Cubic Li3Mn2Si from first principles

The starting structure is that of Ni2Zn3Ge (Fd-3m), with Ni replaced by Mn, Zn replaced by Li, and Ge replaced by Si.

Method
VASP relaxed the atoms and the lattice in PBE, with PBE PAW potentials (Li_sv, Si, Mn_pv), a 520 eV cutoff, Gaussian smearing of 0.1 eV and 4×4×4 k-points along the computed cell's own vectors. The spins are collinear and spin–orbit coupling is left out, so no moment has an orbital part. An atom's moment is the part within a sphere round it, so the atoms' moments needn't add up to the cell's. In a test, such moments on V to Ni lay typically 0.2 to 0.4 μB from measured ordered moments. In a test, a search of spin orders like the one below ended with antiparallel spins for three in four known antiferromagnets, and with parallel ones for seven in eight ferromagnets.

Computing times, on virtual CPUs of a shared Intel Xeon server
Method | k-points | Work | Runs | Total CPU time
PBE (VASP) | 4×4×4 | 1 cell of 24 atoms, relaxed | 5 | 99 min
A total includes any relaxation, mostly from another method's geometry, and further runs for band edges, spin states, other properties or references, whose cells and meshes can differ.

The PBE formation energy is against the pure elements, each relaxed by the same method, and has no fitted corrections. In a test on known compounds, such values lay typically 0.05 eV per atom from measured enthalpies, and over 0.18 in one case of ten. It doesn't show whether the crystal is stable against other compounds.

Structure
The crystal is cubic (Fd-3m). Its 24-atom cell in POSCAR format:
Li3Mn2Si
1.0
0 5.7234 5.7234
5.7234 0 5.7234
5.7234 5.7234 0
Li Si Mn
12 4 8
Direct
0.7003 0.2997 0.7003
0.9503 0.5497 0.5497
0.5497 0.9503 0.9503
0.9503 0.5497 0.9503
0.5497 0.5497 0.9503
0.9503 0.9503 0.5497
0.7003 0.7003 0.2997
0.2997 0.7003 0.7003
0.7003 0.2997 0.2997
0.2997 0.2997 0.7003
0.5497 0.9503 0.5497
0.2997 0.7003 0.2997
0.125 0.125 0.125
0.625 0.125 0.125
0.125 0.625 0.125
0.125 0.125 0.625
0.3283 0.3283 0.3283
0.2349 0.9217 0.9217
0.9217 0.2349 0.9217
0.9217 0.9217 0.2349
0.3283 0.0151 0.3283
0.3283 0.3283 0.0151
0.0151 0.3283 0.3283
0.9217 0.9217 0.9217

Spin moments in μB, in the same order of atoms:
PBE: 0.00 0.00 0.00 0.00 0.00 0.00 0.00 0.00 0.00 0.00 0.00 0.00 −0.10 −0.10 −0.10 −0.10 2.81 2.81 2.81 2.81 2.81 2.81 2.81 2.81

Results
Net spin moment of the 24-atom cell: PBE gives 24.32 μB
Formation energy: PBE gives −0.001 eV/atom
Volume: PBE gives 15.62 Å³ per atom

In PBE the state given has parallel spins, and no gap or one of under 0.1 eV. Its spins started with sizes of 4 μB on Mn. The crystal was first relaxed from a start with parallel spins, and two other patterns of signs were then tried at that geometry. The first state is the one given. The nearest other had antiparallel spins that cancel, and lay 131 meV per atom of Mn above it. An order that wasn't tried may lie lower. The relaxation kept the symmetry of the atoms and their starting spins. Any distortions of under 0.02 Å were then averaged out.